Relaxed structures: VMoB4

One point defect at a time was put into VMoB4: B vacancy (site 2 of 2); V vacancy; V-on-Mo antisite. The perfect cell has 24 atoms. Its lattice was held, and the atoms relaxed.

A neutral B vacancy (site 2 of 2) in VMoB4 (Pmmm), 24-atom cell, relaxed in PBEsol:
{"group": "Fmm2", "cell": {"a": 6.186, "b": 12.092, "c": 10.484}, "sites": [["B", "4a", 0, 0, 0.0855], ["B", "4a", 0, 0, 0.586], ["B", "4a", 0, 0, 0.9138], ["B", "8c", 0, 0.1218, 0.3333], ["B", "8c", 0, 0.1234, 0.171], ["B", "8c", 0, 0.1253, 0.831], ["B", "8c", 0, 0.1253, 0.668], ["B", "8c", 0, 0.2485, 0.0844], ["B", "8c", 0, 0.2489, 0.4135], ["Mo", "16e", 0.2467, 0.1234, 0.4988], ["V", "8b", 0.25, 0.25, 0.2513], ["V", "8d", 0.2494, 0, 0.7503]]}

A neutral V vacancy in VMoB4 (Pmmm), 24-atom cell, relaxed in PBEsol:
{"group": "Fmmm", "cell": {"a": 6.186, "b": 10.484, "c": 12.092}, "sites": [["B", "16k", 0.25, 0.1626, 0.25], ["B", "16o", 0.2418, 0.163, 0], ["B", "32p", 0.2432, 0.0804, 0.1236], ["Mo", "16m", 0, 0.2472, 0.127], ["V", "4b", 0, 0, 0.5], ["V", "8i", 0, 0, 0.2502]]}

A neutral V-on-Mo antisite in VMoB4 (Pmmm), 24-atom cell, relaxed in PBEsol:
{"group": "Fmmm", "cell": {"a": 6.186, "b": 10.484, "c": 12.092}, "sites": [["B", "16k", 0.25, 0.1686, 0.25], ["B", "16o", 0.245, 0.1681, 0.5], ["B", "32p", 0.2447, 0.0853, 0.3761], ["Mo", "4a", 0, 0, 0], ["Mo", "8i", 0, 0, 0.2494], ["V", "4b", 0, 0, 0.5], ["V", "16m", 0, 0.2499, 0.3751]]}
